Relaxed structures: ZrTiTa2N4

Biaxial strain was applied to ZrTiTa2N4 in the (001) plane. Positive strain is tensile. Indices refer to the conventional cell of the ordered crystal (Pmm2). The atoms and the rest of the lattice relaxed, so that the only stress is the imposed one.

ZrTiTa2N4 (Pmm2), relaxed in SCAN (VASP):
{"group": "Pmm2", "cell": {"a": 2.996, "b": 5.45, "c": 5.213}, "sites": [["N", "2g", 0, 0.2451, 0.9928], ["N", "2h", 0.5, 0.2414, 0.5078], ["Ta", "1a", 0, 0, 0.6706], ["Ta", "1d", 0.5, 0.5, 0.834], ["Ti", "1c", 0.5, 0, 0.1606], ["Zr", "1b", 0, 0.5, 0.3336]]}

ZrTiTa2N4 (Pmm2), -2% biaxial strain in the (001) plane, relaxed in r2SCAN (VASP):
{"group": "Pmm2", "cell": {"a": 2.946, "b": 5.352, "c": 5.295}, "sites": [["N", "2g", 0, 0.2448, 0.9945], ["N", "2h", 0.5, 0.2422, 0.507], ["Ta", "1a", 0, 0, 0.672], ["Ta", "1d", 0.5, 0.5, 0.8326], ["Ti", "1c", 0.5, 0, 0.1601], ["Zr", "1b", 0, 0.5, 0.3322]]}

ZrTiTa2N4 (Pmm2), -2% biaxial strain in the (001) plane, relaxed in PBEsol (VASP):
{"group": "Pmm2", "cell": {"a": 2.932, "b": 5.302, "c": 5.269}, "sites": [["N", "2g", 0, 0.2447, 0.9952], ["N", "2h", 0.5, 0.2423, 0.5061], ["Ta", "1a", 0, 0, 0.6716], ["Ta", "1d", 0.5, 0.5, 0.8321], ["Ti", "1c", 0.5, 0, 0.1624], ["Zr", "1b", 0, 0.5, 0.3314]]}

ZrTiTa2N4 (Pmm2), -1% biaxial strain in the (001) plane, relaxed in r2SCAN (VASP):
{"group": "Pmm2", "cell": {"a": 2.976, "b": 5.407, "c": 5.263}, "sites": [["N", "2g", 0, 0.245, 0.9939], ["N", "2h", 0.5, 0.2419, 0.5073], ["Ta", "1a", 0, 0, 0.6713], ["Ta", "1d", 0.5, 0.5, 0.8334], ["Ti", "1c", 0.5, 0, 0.1598], ["Zr", "1b", 0, 0.5, 0.333]]}

ZrTiTa2N4 (Pmm2), -1% biaxial strain in the (001) plane, relaxed in PBEsol (VASP):
{"group": "Pmm2", "cell": {"a": 2.962, "b": 5.356, "c": 5.235}, "sites": [["N", "2g", 0, 0.2449, 0.9946], ["N", "2h", 0.5, 0.242, 0.5064], ["Ta", "1a", 0, 0, 0.6707], ["Ta", "1d", 0.5, 0.5, 0.833], ["Ti", "1c", 0.5, 0, 0.1619], ["Zr", "1b", 0, 0.5, 0.3324]]}

ZrTiTa2N4 (Pmm2), +1% biaxial strain in the (001) plane, relaxed in r2SCAN (VASP):
{"group": "Pmm2", "cell": {"a": 3.036, "b": 5.516, "c": 5.202}, "sites": [["N", "2g", 0, 0.2454, 0.9928], ["N", "2h", 0.5, 0.2414, 0.5078], ["Ta", "1a", 0, 0, 0.6703], ["Ta", "1d", 0.5, 0.5, 0.8343], ["Ti", "1c", 0.5, 0, 0.1602], ["Zr", "1b", 0, 0.5, 0.3339]]}

ZrTiTa2N4 (Pmm2), +1% biaxial strain in the (001) plane, relaxed in PBEsol (VASP):
{"group": "Pmm2", "cell": {"a": 3.022, "b": 5.464, "c": 5.17}, "sites": [["N", "2g", 0, 0.2454, 0.9935], ["N", "2h", 0.5, 0.2415, 0.5069], ["Ta", "1a", 0, 0, 0.6691], ["Ta", "1d", 0.5, 0.5, 0.8345], ["Ti", "1c", 0.5, 0, 0.1617], ["Zr", "1b", 0, 0.5, 0.3339]]}

ZrTiTa2N4 (Pmm2), +2% biaxial strain in the (001) plane, relaxed in r2SCAN (VASP):
{"group": "Pmm2", "cell": {"a": 3.066, "b": 5.571, "c": 5.174}, "sites": [["N", "2g", 0, 0.2456, 0.9923], ["N", "2h", 0.5, 0.2411, 0.508], ["Ta", "1a", 0, 0, 0.6703], ["Ta", "1d", 0.5, 0.5, 0.8343], ["Ti", "1c", 0.5, 0, 0.1609], ["Zr", "1b", 0, 0.5, 0.3339]]}

ZrTiTa2N4 (Pmm2), +2% biaxial strain in the (001) plane, relaxed in PBEsol (VASP):
{"group": "Pmm2", "cell": {"a": 3.051, "b": 5.518, "c": 5.141}, "sites": [["N", "2g", 0, 0.2457, 0.9929], ["N", "2h", 0.5, 0.2412, 0.5072], ["Ta", "1a", 0, 0, 0.6687], ["Ta", "1d", 0.5, 0.5, 0.8348], ["Ti", "1c", 0.5, 0, 0.1621], ["Zr", "1b", 0, 0.5, 0.3342]]}

ZrTiTa2N4 (Pmm2), +2% biaxial strain in the (001) plane, relaxed in SCAN (VASP):
{"group": "Pmm2", "cell": {"a": 3.056, "b": 5.558, "c": 5.155}, "sites": [["N", "2g", 0, 0.2455, 0.992], ["N", "2h", 0.5, 0.2409, 0.5084], ["Ta", "1a", 0, 0, 0.6699], ["Ta", "1d", 0.5, 0.5, 0.8347], ["Ti", "1c", 0.5, 0, 0.1604], ["Zr", "1b", 0, 0.5, 0.3343]]}

ZrTiTa2N4 (Pmm2), +2% biaxial strain in the (001) plane, other dimensions held, relaxed in r2SCAN (VASP):
{"group": "Pmm2", "cell": {"a": 3.066, "b": 5.571, "c": 5.232}, "sites": [["N", "2g", 0, 0.2458, 0.9919], ["N", "2h", 0.5, 0.2413, 0.5088], ["Ta", "1a", 0, 0, 0.6709], ["Ta", "1d", 0.5, 0.5, 0.834], ["Ti", "1c", 0.5, 0, 0.1599], ["Zr", "1b", 0, 0.5, 0.3338]]}

ZrTiTa2N4 (Pmm2), +2% biaxial strain in the (001) plane, other dimensions held, relaxed in PBEsol (VASP):
{"group": "Pmm2", "cell": {"a": 3.051, "b": 5.518, "c": 5.202}, "sites": [["N", "2g", 0, 0.2459, 0.9925], ["N", "2h", 0.5, 0.2415, 0.5079], ["Ta", "1a", 0, 0, 0.6695], ["Ta", "1d", 0.5, 0.5, 0.8343], ["Ti", "1c", 0.5, 0, 0.1615], ["Zr", "1b", 0, 0.5, 0.3339]]}
